Trigonal Zr3TaC2 from first principles

Zr3TaC2 was derived from Ta2C (P-3m1) by replacing 75% of the Ta by Zr in an ordered pattern.

How was it computed?
r2SCAN: meta-GGA DFT, gave the structure
PBEsol: plane-wave DFT, relaxed for itself
MACE-MPA-0: machine-learned potential, relaxed for itself

Computing times, on virtual CPUs of a shared AMD EPYC server
Method | k-points | One run
r2SCAN | 7×6×6 | 60 s on 1 CPU
PBEsol | 7×6×6 | 38 s on 1 CPU
r2SCAN+SOC | 7×6×6 | 79 s on 2 CPUs
MACE-MPA-0 | n/a | under 1 s on 1 CPU
One run is the wall time to compute the 12-atom cell from scratch, at fixed geometry with those k-points, plus any analysis of its bands, orbitals and charges, which differs between methods.

The formation energy's elemental references include diamond-cubic C. The density of states is a broadened average over interpolated bands, and can be 20% or more from the value at the Fermi level itself.

Where are the atoms?
data_Zr3TaC2
_symmetry_space_group_name_H-M 'P-3m1'
_symmetry_Int_Tables_number 164
_cell_length_a 6.532
_cell_length_b 6.532
_cell_length_c 5.306
_cell_angle_alpha 90
_cell_angle_beta 90
_cell_angle_gamma 120
loop_
_atom_site_label
_atom_site_fract_x
_atom_site_fract_y
_atom_site_fract_z
C1 0 0.5 0
C2 0 0 0
Zr1 0.1663 0.3326 0.2503
Ta1 0.6667 0.3333 0.2066

What is known of its stability?
At 0 K, r2SCAN finds almost no stiffness against one strain, though PBEsol finds no imaginary vibration at the zone centre. Its r2SCAN energy of mixing from Ta2C and Zr2C in the P-3m1 structure is +37 meV/atom.

What does the calculation predict?
Property | Method and value
Formation energy (eV/atom) | r2SCAN gives −0.698, PBEsol gives −0.621, MACE-MPA-0 gives −0.603
Volume per atom (Å³) | r2SCAN gives 16.34, PBEsol gives 15.87, MACE-MPA-0 gives 16.18
Bulk modulus (GPa) | PBEsol gives 146, MACE-MPA-0 gives 123
Density of states within 0.4 eV of E_F (states/eV per atom) | r2SCAN gives 0.70, PBEsol gives 0.77
Shear modulus (GPa) | PBEsol gives 50, MACE-MPA-0 gives 44

It has no band gap in r2SCAN, and the states at the Fermi level are mainly Zr d and Ta d.